Relaxed structures from a DFT study of interstitial P in SiO2 (P3221)

They can include metastable forms and reference structures, such as a clean host or a free molecule. Learned potentials proposed many of the starting structures, and made any amorphous part.

A periodic cell (O48PSi24, charge -3), relaxed in r2SCAN:
73
Lattice="-4.9196 -8.521 0 -9.8392 0 0 0 0 -10.8317" pbc="T T T"
Si -6.251 -1.889 -10.759
O -11.696 -5.753 -10.292
O -6.834 -5.972 -10.188
O -4.812 -1.509 -10.13
O -9.756 -2.653 -9.838
O -9.328 -6.679 -9.692
O -2.332 -2.468 -9.669
O -7.106 -2.583 -9.57
O -4.183 -6.37 -9.546
Si -5.767 -6.794 -9.243
Si -10.792 -6.36 -9.102
Si -3.753 -2.119 -9.058
Si -8.554 -2.374 -8.88
O -6.528 -7.981 -8.384
O -11.422 -7.686 -8.404
O -4.416 -3.458 -8.444
O -8.528 -0.887 -8.182
O -10.684 -5.232 -7.963
O -5.816 -5.695 -7.89
O -3.61 -1.031 -7.848
O -8.635 -3.482 -7.687
Si -7.44 -0.002 -7.378
Si -5.015 -4.441 -7.323
Si -7.51 -8.464 -7.223
Si -9.913 -4.199 -7.02
O -10.987 -3.082 -6.572
O -8.369 -7.274 -6.534
O -6.525 -1.005 -6.515
O -13.122 -7.527 -6.368
O -3.74 -4.941 -6.423
O -5.979 -3.584 -6.333
O -1.699 -0.588 -6.035
O -9.382 -4.989 -5.73
Si -3.612 -6.226 -5.464
Si -6.053 -2.19 -5.526
Si -1.179 -1.968 -5.402
Si -8.801 -6.413 -5.234
O -4.594 -1.801 -4.982
O -9.519 -1.78 -4.845
O -5.013 -6.44 -4.714
O -10.001 -7.18 -4.48
O -12.291 -5.971 -4.389
O -7.561 -6.056 -4.28
O -7.077 -2.399 -4.293
O -2.158 -2.467 -4.236
Si -3.613 -1.97 -3.685
Si -6.153 -6.417 -3.573
Si -8.552 -2.273 -3.633
Si -11.206 -6.771 -3.458
O -9.038 -3.709 -3.078
O -6.257 -7.879 -2.961
O -3.492 -0.545 -3.003
O -4.204 -3.257 -2.905
O -11.86 -8.082 -2.826
O -5.821 -5.257 -2.475
O -10.622 -5.691 -2.413
O -8.648 -1.243 -2.425
Si -9.814 -4.413 -1.831
Si -5.04 -4.015 -1.772
Si -2.311 -0.107 -1.783
Si -13.006 -8.477 -1.537
O -13.191 -6.823 -1.302
O -2.454 -1.607 -1.156
O -8.209 -7.492 -1.081
O -10.777 -3.411 -1.088
O -6.098 -2.973 -1.129
O -8.693 -4.954 -0.8
O -4.052 -4.502 -0.578
O -6.994 -0.561 -0.437
P -0.412 -0.006 -0.279
Si -11.057 -2.115 -0.051
Si -8.254 -6.295 -0.033
Si -13.215 -5.866 -0.017

A periodic cell (O48PSi24, charge -1), relaxed in r2SCAN:
73
Lattice="-4.9196 -8.521 0 -9.8392 0 0 0 0 -10.8317" pbc="T T T"
Si -6.049 -2.013 -10.826
O -6.969 -6.59 -10.523
O -11.956 -6.012 -10.231
O -4.579 -1.889 -10.183
O -9.522 -1.611 -10.14
O -4.522 -6.948 -9.709
O -9.496 -6.816 -9.732
O -2.098 -2.533 -9.739
O -7.099 -2.275 -9.643
Si -6.051 -6.786 -9.182
Si -10.931 -6.486 -9.067
Si -3.533 -2.352 -9.038
Si -8.538 -2.096 -8.955
O -11.482 -7.833 -8.372
O -3.943 -3.759 -8.357
O -6.569 -8.062 -8.332
O -9.091 -3.445 -8.293
P -6.609 -4.986 -8.147
O -10.838 -5.331 -7.964
O -3.512 -1.246 -7.873
O -8.45 -1 -7.772
Si -12.421 -8.368 -7.173
O -7.786 -5.452 -7.198
Si -10.017 -4.182 -7.181
Si -2.67 -0.062 -7.171
Si -4.939 -4.118 -7.111
O -11.05 -3.028 -6.678
O -13.362 -7.202 -6.581
O -5.656 -2.762 -6.584
O -8.642 -7.565 -6.53
O -1.754 -0.617 -5.95
O -6.591 -0.411 -5.96
O -4.088 -4.744 -5.879
O -9.464 -4.783 -5.783
Si -8.469 -6.138 -5.674
Si -1.23 -2.038 -5.408
Si -5.994 -1.785 -5.369
Si -3.58 -6.176 -5.328
O -7.025 -6.017 -4.876
O -11.949 -6.001 -4.717
O -9.613 -1.832 -4.74
O -4.63 -1.569 -4.552
O -7.08 -2.478 -4.394
O -9.379 -6.718 -4.33
O -2.226 -2.638 -4.278
O -4.602 -6.749 -4.209
Si -10.811 -6.503 -3.675
Si -6.122 -6.55 -3.667
Si -8.498 -2.268 -3.661
Si -3.633 -2.347 -3.556
O -6.646 -7.95 -3.038
O -11.355 -7.895 -3.028
O -4.255 -3.718 -2.979
O -8.882 -3.645 -2.931
O -6.104 -5.469 -2.45
O -10.788 -5.403 -2.466
O -8.357 -1.113 -2.538
O -3.422 -1.37 -2.307
Si -12.303 -8.52 -1.894
Si -9.831 -4.295 -1.805
Si -5.159 -4.347 -1.79
Si -2.606 -0.071 -1.845
O -8.637 -7.542 -1.315
O -13.251 -7.398 -1.231
O -6.068 -3.21 -1.089
O -10.723 -3.125 -1.137
O -8.896 -4.98 -0.67
O -6.446 -0.644 -0.745
O -1.612 -0.609 -0.684
O -4.198 -4.979 -0.65
Si -8.509 -6.451 -0.127
Si -13.404 -6.332 -0.034
Si -10.917 -1.975 -0.02

A periodic cell (O48PSi24, charge +1), relaxed in r2SCAN:
73
Lattice="-4.9196 -8.521 0 -9.8392 0 0 0 0 -10.8317" pbc="T T T"
Si -8.428 -6.22 -10.784
Si -10.884 -2.054 -10.824
O -6.753 -0.777 -10.816
O -11.948 -6.632 -10.485
Si -6.019 -2.207 -10.539
O -9.397 -1.872 -10.216
O -7.002 -5.913 -10.114
O -4.518 -1.844 -10.108
O -9.453 -6.712 -9.603
O -4.563 -6.708 -9.591
O -2.03 -2.528 -9.626
O -6.999 -2.803 -9.414
Si -10.943 -6.581 -9.024
Si -3.479 -2.32 -8.961
Si -6.046 -6.487 -8.946
Si -8.486 -2.32 -8.949
O -6.561 -7.901 -8.387
O -4.088 -3.693 -8.377
O -9.131 -3.627 -8.29
O -11.4 -7.889 -8.25
O -11.124 -5.276 -8.114
O -8.415 -1.091 -7.893
O -6.003 -5.393 -7.773
O -3.433 -1.207 -7.801
Si -12.446 -8.486 -7.152
Si -10.151 -4.276 -7.242
Si -5.096 -4.186 -7.21
Si -2.528 -0.022 -7.192
O -8.412 -7.423 -6.563
O -13.353 -7.279 -6.574
O -11.061 -3.147 -6.551
O -6.008 -2.999 -6.618
O -9.259 -5.017 -6.121
O -4.202 -4.739 -6.006
O -6.65 -0.581 -5.952
O -1.559 -0.595 -6.037
Si -8.58 -6.301 -5.422
Si -3.612 -6.114 -5.446
Si -10.975 -2.013 -5.395
Si -6.053 -1.962 -5.377
O -11.966 -5.678 -4.94
O -9.471 -1.873 -4.825
O -7.165 -5.966 -4.715
O -4.59 -1.715 -4.744
O -9.621 -6.831 -4.293
O -4.607 -6.626 -4.272
O -7.01 -2.533 -4.198
O -2.115 -2.423 -4.179
Si -11.083 -6.391 -3.797
Si -6.073 -6.442 -3.611
Si -8.496 -2.315 -3.619
Si -3.586 -2.183 -3.566
O -12.008 -7.689 -3.476
O -6.496 -7.873 -2.984
O -9.03 -3.683 -2.951
O -4.11 -3.553 -2.893
O -10.919 -5.478 -2.458
O -8.475 -1.144 -2.477
O -5.985 -5.334 -2.426
O -3.517 -1.041 -2.417
Si -12.799 -8.208 -2.174
Si -7.384 -8.504 -1.79
Si -9.981 -4.31 -1.811
Si -5.041 -4.21 -1.762
O -13.884 -7.31 -1.354
O -10.923 -3.184 -1.153
O -8.219 -7.325 -1.09
O -5.985 -3.109 -1.04
P -11.124 -7.997 -0.736
O -1.538 -0.67 -0.658
O -9.066 -4.91 -0.625
O -4.059 -4.844 -0.601
Si -3.765 -6.335 -0.089

A periodic cell (O48PSi24, charge +3), relaxed in r2SCAN:
73
Lattice="-4.9196 -8.521 0 -9.8392 0 0 0 0 -10.8317" pbc="T T T"
Si -3.997 -6.297 -10.818
Si -1.281 -1.839 -10.759
O -10.606 -6.422 -10.38
O -5.438 -6.819 -10.284
O -9.689 -1.492 -10.111
Si -6.845 -7.507 -9.969
O -8 -6.418 -9.989
O -4.754 -1.761 -9.999
O -7.25 -2.601 -9.886
O -2.271 -2.45 -9.667
O -13.015 -6.373 -9.327
Si -8.588 -2.196 -9.111
Si -11.346 -6.45 -8.969
Si -3.709 -2.331 -8.93
O -6.87 -8.225 -8.56
O -4.124 -3.786 -8.366
O -9.179 -3.513 -8.432
O -11.182 -7.873 -8.228
P -4.589 -7.141 -7.989
O -8.248 -1.078 -7.962
O -11.006 -5.282 -7.948
O -5.321 -5.863 -7.556
O -3.658 -1.362 -7.63
Si -9.985 -4.229 -7.236
Si -7.225 -0.121 -7.201
Si -2.707 -0.15 -7.162
Si -4.813 -4.319 -7.03
O -13.216 -7.311 -6.676
O -8.436 -7.461 -6.505
O -5.921 -3.326 -6.449
O -10.868 -3.147 -6.444
O -8.961 -4.945 -6.217
O -1.516 -0.583 -6.166
O -6.459 -0.746 -5.982
O -3.793 -4.802 -5.882
Si -8.409 -6.239 -5.434
Si -10.816 -1.914 -5.407
Si -13.245 -6.234 -5.272
Si -5.931 -2.138 -5.318
O -6.9 -6.013 -4.865
O -9.312 -1.579 -4.91
O -11.74 -6.219 -4.824
O -4.444 -1.889 -4.766
O -4.495 -6.818 -4.26
O -9.306 -6.594 -4.132
O -6.945 -2.511 -4.137
O -1.919 -2.277 -4.143
Si -5.963 -6.459 -3.624
Si -3.419 -2.242 -3.569
Si -8.422 -2.082 -3.643
Si -10.787 -6.422 -3.526
O -9.124 -3.387 -3.034
O -3.824 -3.639 -2.879
O -11.277 -7.758 -2.792
O -6.577 -7.759 -2.85
O -5.798 -5.322 -2.497
O -10.965 -5.153 -2.531
O -8.353 -0.932 -2.514
O -3.516 -1.092 -2.411
Si -7.74 -8.293 -1.892
Si -10.097 -3.94 -1.902
Si -12.316 -8.408 -1.754
Si -4.903 -4.17 -1.805
O -8.793 -7.185 -1.406
O -5.849 -2.998 -1.256
O -11.01 -2.733 -1.252
O -13.254 -7.266 -1.084
O -9.187 -4.595 -0.717
O -6.579 -0.567 -0.555
O -4.101 -4.799 -0.514
O -2.021 -0.245 -0.35
Si -9.17 -6.12 -0.233
Si -6.104 -2.001 -0.018

A periodic cell (O48PSi24, charge -2, atomic moments summing to 0.5 μB), relaxed in r2SCAN:
73
Lattice="-4.9196 -8.521 0 -9.8392 0 0 0 0 -10.8317" pbc="T T T"
Si -6.157 -1.936 -10.768
O -6.889 -6.163 -10.376
O -11.679 -5.686 -10.259
O -4.729 -1.626 -10.098
O -9.665 -2.691 -9.969
O -9.358 -6.631 -9.591
O -4.211 -6.275 -9.565
O -7.045 -2.665 -9.625
O -2.231 -2.476 -9.637
Si -5.789 -6.74 -9.291
Si -10.847 -6.348 -9.039
Si -3.658 -2.162 -9.003
Si -8.498 -2.484 -8.939
O -11.525 -7.702 -8.467
O -6.433 -7.945 -8.367
O -4.235 -3.498 -8.301
O -8.489 -1.034 -8.175
O -5.972 -5.548 -8.072
O -3.537 -0.999 -7.869
O -10.794 -5.3 -7.819
O -8.675 -3.639 -7.818
Si -7.508 -0.01 -7.407
Si -5.141 -4.414 -7.327
Si -7.456 -8.426 -7.238
Si -9.921 -4.23 -7.001
O -8.332 -7.231 -6.575
O -10.931 -3.049 -6.561
O -13.324 -7.544 -6.504
O -6.19 -3.458 -6.527
O -6.522 -0.838 -6.437
O -4.142 -5.038 -6.192
O -1.675 -0.542 -6.016
O -9.296 -4.938 -5.698
Si -6.1 -2.148 -5.6
Si -3.705 -6.373 -5.41
Si -1.131 -1.923 -5.404
Si -8.687 -6.364 -5.257
O -4.561 -1.974 -5.151
O -9.489 -1.726 -4.814
O -12.198 -6.099 -4.577
O -9.806 -7.127 -4.39
O -4.857 -6.829 -4.369
O -7.369 -6.076 -4.375
O -7.028 -2.33 -4.288
O -2.126 -2.407 -4.23
Si -3.667 -2.146 -3.822
Si -8.493 -2.178 -3.611
Si -11.114 -6.703 -3.513
Si -6.135 -6.523 -3.437
O -8.936 -3.604 -3.006
O -4.163 -3.44 -3.013
O -3.814 -0.768 -3.011
O -11.659 -8.002 -2.77
O -6.528 -7.881 -2.66
O -10.702 -5.49 -2.531
O -8.576 -1.077 -2.456
O -5.826 -5.329 -2.388
Si -9.855 -4.294 -1.853
Si -2.846 -0.107 -1.89
Si -5.011 -4.061 -1.796
Si -12.786 -8.421 -1.538
O -13.134 -6.806 -1.281
O -10.844 -3.229 -1.212
O -6.021 -2.952 -1.201
O -8.606 -7.485 -1.119
O -2.425 -1.297 -0.955
O -8.835 -4.93 -0.765
O -3.995 -4.459 -0.602
O -6.823 -0.565 -0.441
Si -8.408 -6.296 -0.038
Si -13.181 -5.816 -0.012
Si -11.01 -2.053 -0.032
P -0.081 -0.115 -0.027

A periodic cell (O48PSi24, charge +3), relaxed in r2SCAN:
73
Lattice="-4.9196 -8.521 0 -9.8392 0 0 0 0 -10.8317" pbc="T T T"
Si -10.908 -2.033 -10.812
Si -8.265 -6.37 -10.698
O -11.936 -5.974 -10.706
O -4.591 -1.83 -10.379
O -9.429 -1.894 -10.211
O -6.9 -5.823 -10.125
O -2.112 -2.48 -9.679
O -4.457 -6.626 -9.576
O -6.98 -2.505 -9.566
O -9.196 -6.982 -9.506
Si -3.613 -2.222 -9.151
Si -8.44 -2.196 -8.964
Si -5.91 -6.358 -8.916
O -4.104 -3.537 -8.383
O -6.515 -7.737 -8.323
O -8.942 -3.512 -8.182
O -11.139 -8.031 -8.085
Si -9.981 -6.952 -8.096
O -3.571 -0.968 -8.103
O -8.429 -0.929 -7.96
O -10.571 -5.509 -7.765
O -5.941 -5.271 -7.75
Si -7.513 -8.498 -7.331
Si -5.027 -4.068 -7.174
Si -12.427 -8.428 -7.14
Si -9.928 -4.163 -7.107
O -8.723 -7.261 -6.862
O -13.271 -7.12 -6.716
O -11.062 -3.14 -6.609
O -5.969 -2.892 -6.607
O -1.853 -0.616 -6.069
O -4.113 -4.666 -5.978
O -9.061 -4.772 -5.86
O -6.868 -0.541 -5.798
Si -3.611 -6.104 -5.468
Si -8.624 -6.24 -5.414
Si -1.303 -2.025 -5.429
Si -6.163 -1.924 -5.334
O -7.112 -6.329 -4.965
O -9.651 -1.907 -4.813
O -12.011 -5.91 -4.721
O -4.741 -1.568 -4.664
O -4.602 -6.74 -4.362
O -9.619 -6.87 -4.301
O -7.139 -2.636 -4.253
O -2.291 -2.496 -4.257
Si -11.092 -6.677 -3.683
Si -6.076 -6.618 -3.737
Si -8.617 -2.401 -3.682
Si -3.721 -2.191 -3.574
O -11.685 -7.968 -2.953
O -6.489 -8.01 -3.045
O -9.057 -3.837 -2.981
O -4.304 -3.577 -3.006
O -6.171 -5.421 -2.65
O -8.631 -1.309 -2.491
O -3.522 -1.126 -2.369
O -10.916 -5.633 -2.282
Si -5.263 -4.29 -1.935
Si -9.995 -4.284 -1.801
Si -7.724 -0.179 -1.834
Si -2.45 -0.062 -1.827
O -13.558 -7.54 -1.164
O -6.218 -3.243 -1.165
O -8.164 -7.343 -1.119
O -10.915 -3.193 -1.144
O -4.298 -4.976 -0.826
P -10.804 -6.602 -0.681
O -6.741 -0.742 -0.685
O -1.499 -0.655 -0.674
O -9.42 -5.244 -0.497
Si -3.758 -6.296 -0.143
Si -6.113 -2.091 -0.03

A periodic cell (O48PSi24, charge +2, atomic moments summing to 0.6 μB), relaxed in r2SCAN:
73
Lattice="-4.9196 -8.521 0 -9.8392 0 0 0 0 -10.8317" pbc="T T T"
Si -1.245 -1.895 -10.727
O -7.234 -6.222 -10.367
O -4.745 -1.82 -10.297
Si -6.393 -7.516 -9.968
O -4.843 -7.183 -10.035
O -9.803 -6.631 -9.963
O -9.695 -1.575 -10
O -12.355 -5.94 -9.943
O -7.208 -2.436 -9.703
O -2.317 -2.415 -9.673
Si -11.116 -6.457 -9.055
Si -3.824 -2.313 -9.083
Si -8.598 -2.182 -8.951
O -6.928 -8.172 -8.606
O -11.471 -7.904 -8.423
O -4.219 -3.732 -8.436
O -9.115 -3.58 -8.371
O -3.928 -1.223 -7.884
O -10.867 -5.449 -7.83
O -8.418 -1.092 -7.745
O -5.473 -5.761 -7.509
Si -2.898 -0.147 -7.294
Si -9.945 -4.297 -7.184
Si -7.352 -0.013 -7.201
P -5.114 -7.27 -7.136
Si -4.855 -4.291 -7.074
O -8.523 -7.396 -6.621
O -13.191 -7.246 -6.498
O -10.914 -3.231 -6.484
O -5.895 -3.228 -6.462
O -1.939 -0.816 -6.192
O -8.912 -4.887 -6.091
O -6.415 -0.617 -6.067
O -3.769 -4.686 -5.931
Si -8.412 -6.273 -5.448
Si -6.005 -2.027 -5.364
Si -1.216 -2.039 -5.421
Si -13.181 -6.071 -5.24
O -6.886 -6.155 -4.922
O -9.608 -1.555 -4.875
O -11.694 -5.992 -4.735
O -4.595 -1.789 -4.625
O -7.149 -2.414 -4.313
O -4.429 -6.616 -4.185
O -2.115 -2.528 -4.17
O -9.283 -6.677 -4.145
Si -8.593 -2.054 -3.706
Si -5.96 -6.477 -3.64
Si -10.745 -6.461 -3.506
Si -3.555 -2.29 -3.496
O -9.165 -3.401 -3.035
O -11.284 -7.86 -2.93
O -6.453 -7.844 -2.892
O -4.073 -3.634 -2.783
O -8.476 -0.897 -2.585
O -6.079 -5.304 -2.548
O -10.839 -5.295 -2.384
O -3.392 -1.154 -2.335
Si -12.399 -8.371 -1.876
Si -7.573 -8.357 -1.861
Si -5.205 -4.194 -1.769
Si -10.004 -4.028 -1.831
O -8.613 -7.228 -1.395
O -13.249 -7.099 -1.36
O -6.198 -3.022 -1.276
O -10.942 -2.859 -1.163
O -9.018 -4.626 -0.681
O -6.742 -0.527 -0.612
O -4.476 -4.869 -0.489
O -1.786 -0.27 -0.365
Si -8.719 -6.126 -0.192
Si -6.236 -1.952 -0.064
Si -3.783 -6.249 -0.045

A periodic cell (O48PSi24, charge +1), relaxed in r2SCAN:
73
Lattice="-4.9196 -8.521 0 -9.8392 0 0 0 0 -10.8317" pbc="T T T"
Si -13.456 -6.408 -10.765
Si -5.846 -2.273 -10.673
Si -10.45 -2.281 -10.595
O -11.909 -6.267 -10.413
O -4.362 -1.813 -10.269
O -7.006 -5.865 -10.168
O -9.093 -2.718 -9.896
O -9.425 -6.734 -9.688
O -1.893 -2.295 -9.633
O -4.518 -6.455 -9.455
O -6.609 -2.796 -9.339
Si -10.887 -6.371 -9.136
Si -3.387 -2.175 -9.03
Si -6.062 -6.308 -8.924
Si -8.059 -2.558 -8.668
O -10.825 -4.922 -8.425
O -3.886 -3.57 -8.389
O -11.379 -7.556 -8.181
O -6.615 -7.647 -8.23
O -8.155 -1.06 -8.061
O -3.469 -1.023 -7.912
O -5.967 -5.163 -7.808
O -8.567 -3.664 -7.605
Si -12.367 -8.389 -7.219
Si -7.571 -8.381 -7.153
Si -10.073 -4.156 -7.213
Si -4.899 -4.1 -7.24
O -10.947 -2.884 -6.744
O -13.487 -7.386 -6.643
O -5.786 -2.901 -6.629
O -8.64 -7.373 -6.497
O -3.987 -4.8 -6.098
O -9.982 -5.168 -5.979
O -6.6 -0.49 -5.992
O -1.731 -0.492 -5.99
Si -3.859 -6.286 -5.478
Si -1.188 -1.905 -5.453
Si -9.016 -6.294 -5.363
Si -6.027 -1.881 -5.413
O -7.651 -5.559 -4.87
O -9.562 -1.704 -4.787
O -5.212 -6.652 -4.702
O -4.621 -1.638 -4.679
O -12.471 -6.326 -4.454
O -7.081 -2.495 -4.346
O -2.171 -2.53 -4.323
O -9.893 -6.95 -4.159
Si -6.556 -6.275 -3.929
Si -8.545 -2.325 -3.7
Si -3.609 -2.317 -3.624
O -7.326 -7.636 -3.508
Si -11.281 -6.579 -3.425
O -9.103 -3.718 -3.13
O -4.194 -3.713 -3.06
O -6.194 -5.397 -2.62
O -11.102 -5.281 -2.499
O -11.676 -7.792 -2.423
O -8.417 -1.333 -2.412
O -3.484 -1.274 -2.387
Si -7.586 -8.44 -2.159
Si -5.075 -4.46 -1.937
Si -9.963 -4.322 -1.908
O -1.13 -0.296 -1.71
Si -7.55 -0.322 -1.554
O -4.08 -5.399 -1.062
O -10.719 -3.15 -1.087
O -8.252 -7.592 -0.985
O -5.817 -3.412 -0.975
O -8.967 -5.092 -0.908
O -13.666 -8.004 -0.627
O -6.64 -0.994 -0.441
P -0.591 -0.065 -0.24
Si -8.403 -6.304 -0.027

A periodic cell (O48PSi24, atomic moments summing to 0.5 μB), relaxed in r2SCAN:
73
Lattice="-4.9196 -8.521 0 -9.8392 0 0 0 0 -10.8317" pbc="T T T"
Si -13.372 -6.236 -10.829
Si -8.574 -6.243 -10.791
Si -6.07 -1.981 -10.742
O -2.267 -2.882 -10.18
O -9.695 -1.763 -10.188
O -7.126 -6.059 -10.112
O -11.993 -5.926 -10.066
O -4.658 -1.813 -9.978
O -4.634 -6.822 -9.805
O -9.596 -6.785 -9.665
O -7.196 -2.423 -9.679
Si -3.512 -2.651 -9.202
Si -6.054 -6.664 -9.06
Si -8.665 -2.242 -9.048
Si -11.01 -6.52 -8.934
O -4.124 -4.003 -8.577
O -6.511 -8.117 -8.53
O -11.709 -7.893 -8.428
O -9.129 -3.64 -8.393
O -2.925 -1.836 -7.971
O -8.657 -1.125 -7.882
O -5.922 -5.651 -7.805
O -10.825 -5.463 -7.706
Si -2.446 -0.41 -7.423
Si -4.998 -4.446 -7.284
Si -7.647 -0.053 -7.238
Si -9.979 -4.201 -7.137
P -9.18 -7.897 -6.85
O -5.905 -3.23 -6.721
O -13.413 -7.458 -6.456
O -8.064 -6.747 -6.462
O -10.963 -3.112 -6.506
O -6.681 -0.808 -6.196
O -4.045 -4.922 -6.066
O -1.56 -0.616 -6.069
O -8.991 -4.486 -5.87
Si -6.053 -2.132 -5.54
Si -13.407 -6.286 -5.351
Si -10.959 -1.989 -5.345
Si -8.356 -5.794 -5.193
O -4.609 -1.83 -4.884
O -11.927 -6.059 -4.752
O -9.516 -1.78 -4.66
O -6.93 -5.598 -4.505
O -7.019 -2.599 -4.344
O -9.39 -6.538 -4.194
O -2.164 -2.446 -4.203
O -4.566 -6.698 -4.147
Si -10.889 -6.476 -3.59
Si -8.415 -2.307 -3.604
Si -3.655 -2.232 -3.641
Si -6.003 -6.43 -3.472
O -11.318 -7.898 -2.966
O -6.667 -7.83 -3.015
O -8.827 -3.745 -2.977
O -4.185 -3.595 -2.952
O -8.248 -1.173 -2.454
O -3.652 -1.057 -2.524
O -10.885 -5.35 -2.433
O -5.884 -5.486 -2.176
Si -7.614 -8.46 -1.859
Si -12.277 -8.506 -1.809
Si -9.877 -4.238 -1.849
Si -4.997 -4.23 -1.706
O -10.723 -2.926 -1.481
O -13.191 -7.326 -1.189
O -8.511 -7.304 -1.181
O -5.956 -3.119 -1.049
O -1.789 -0.608 -0.695
O -9.087 -4.829 -0.565
O -3.975 -4.807 -0.607
O -6.454 -0.584 -0.61
Si -1.2 -2.024 -0.195

A periodic cell (O48PSi24, atomic moments summing to 0.5 μB), relaxed in r2SCAN:
73
Lattice="-4.9196 -8.521 0 -9.8392 0 0 0 0 -10.8317" pbc="T T T"
Si -3.692 -6.272 -10.83
O -7.066 -6.212 -10.461
O -12.024 -6.057 -10.295
O -4.759 -2.037 -10.224
O -9.523 -1.578 -9.979
O -2.169 -2.45 -9.94
O -7.244 -2.784 -9.775
O -9.559 -6.724 -9.718
O -4.658 -6.531 -9.552
Si -3.57 -2.297 -9.179
Si -11.051 -6.577 -9.114
Si -6.215 -6.579 -9.144
Si -8.567 -2.369 -8.946
O -11.567 -7.997 -8.543
O -6.56 -7.989 -8.459
O -9.357 -3.68 -8.429
O -3.79 -3.651 -8.324
O -3.582 -1.075 -8.131
O -6.725 -5.535 -8.028
O -11.083 -5.533 -7.883
O -8.218 -1.388 -7.714
Si -2.644 -0.05 -7.332
Si -10.188 -4.371 -7.224
P -6.734 -4.14 -7.226
Si -7.385 -0.094 -7.245
Si -4.604 -3.891 -6.94
O -13.34 -7.589 -6.571
O -8.536 -7.494 -6.618
O -11.116 -3.269 -6.508
O -1.733 -0.72 -6.182
O -3.935 -5.078 -6.124
O -9.238 -5.029 -6.094
O -6.266 -0.453 -6.123
O -4.698 -2.566 -6.014
Si -8.608 -6.371 -5.454
Si -13.412 -6.461 -5.427
Si -1.259 -2.061 -5.431
Si -5.727 -1.638 -5.186
O -7.107 -6.132 -4.901
O -9.612 -1.858 -4.835
O -11.988 -6.247 -4.727
O -7.017 -2.394 -4.56
O -4.665 -6.913 -4.327
O -2.305 -2.411 -4.262
O -9.512 -6.792 -4.185
O -4.746 -1.183 -3.993
Si -8.432 -2.208 -3.788
Si -6.132 -6.644 -3.718
Si -10.945 -6.447 -3.527
Si -3.625 -2.196 -3.373
O -6.722 -8 -3.061
O -4.265 -3.649 -3.072
O -8.774 -3.59 -3.03
O -10.887 -5.088 -2.652
O -8.338 -1.006 -2.712
O -11.414 -7.657 -2.59
O -6.045 -5.521 -2.565
O -3.218 -1.47 -1.999
Si -5.154 -4.352 -1.916
Si -9.826 -4.118 -1.919
Si -12.473 -8.51 -1.739
Si -2.53 -0.037 -1.726
O -6.142 -3.258 -1.268
O -8.582 -7.523 -1.222
O -10.556 -2.854 -1.24
O -13.541 -7.523 -1.029
O -9.048 -4.945 -0.779
O -4.171 -4.946 -0.779
O -6.734 -0.791 -0.606
O -1.431 -0.362 -0.581
Si -8.594 -6.336 -0.126
Si -6.214 -2.207 -0.046
Si -10.843 -1.824 -0.027

A periodic cell (O48PSi24, charge -2, atomic moments summing to 0.5 μB), relaxed in r2SCAN:
73
Lattice="-4.9196 -8.521 0 -9.8392 0 0 0 0 -10.8317" pbc="T T T"
Si -8.609 -6.194 -10.81
Si -6.106 -1.901 -10.743
O -7.092 -6.07 -10.267
O -12.006 -6.011 -10.072
O -9.615 -1.646 -10.102
O -4.663 -1.637 -10.066
O -4.615 -6.898 -9.836
O -2.098 -2.369 -9.806
O -9.525 -6.722 -9.581
O -7.139 -2.414 -9.599
Si -6.024 -6.548 -9.148
Si -3.497 -2.194 -9.089
Si -8.614 -2.182 -8.991
Si -10.999 -6.53 -8.947
O -3.93 -3.643 -8.484
O -6.565 -7.847 -8.373
O -9.122 -3.58 -8.351
O -11.482 -7.916 -8.276
O -5.861 -5.366 -8.063
O -10.966 -5.4 -7.8
O -8.541 -1.073 -7.812
O -3.444 -1.145 -7.838
Si -4.954 -4.218 -7.386
Si -7.48 -8.484 -7.208
Si -10.063 -4.21 -7.202
Si -7.549 -0.006 -7.139
O -5.894 -3.026 -6.878
O -8.436 -7.348 -6.564
O -11.058 -3.104 -6.584
O -13.354 -7.334 -6.51
O -9.115 -4.853 -6.073
O -4.153 -4.834 -6.117
O -6.676 -0.702 -5.985
O -1.605 -0.551 -6.042
Si -6.197 -2.187 -5.519
Si -8.569 -6.208 -5.413
Si -3.629 -6.176 -5.391
Si -1.143 -1.974 -5.412
O -9.477 -1.895 -4.905
O -7.114 -5.939 -4.781
O -4.774 -1.96 -4.782
O -12.033 -5.874 -4.729
O -7.306 -3.011 -4.733
O -9.586 -6.718 -4.278
O -4.68 -6.648 -4.258
O -2.221 -2.383 -4.271
Si -11.041 -6.5 -3.59
Si -6.123 -6.38 -3.588
Si -8.463 -2.391 -3.641
Si -3.693 -2.203 -3.626
O -11.578 -7.895 -3.092
O -9.052 -3.811 -2.996
O -6.737 -7.701 -2.903
O -4.059 -3.541 -2.811
O -7.252 -1.652 -2.79
O -3.704 -0.948 -2.612
O -10.933 -5.455 -2.373
O -5.992 -5.252 -2.447
P -9.594 -1.024 -2.103
Si -7.565 -0.162 -1.934
Si -7.744 -8.376 -1.826
Si -10.034 -4.255 -1.788
Si -5.033 -4.187 -1.698
O -13.094 -7.197 -1.303
O -8.7 -7.225 -1.221
O -11.072 -3.202 -1.148
O -5.952 -3.123 -0.949
O -4.123 -4.866 -0.562
O -6.624 -0.547 -0.591
O -2.087 -0.508 -0.56
O -9.117 -4.775 -0.535
Si -1.093 -1.815 -0.241
Si -13.367 -6.28 -0.061
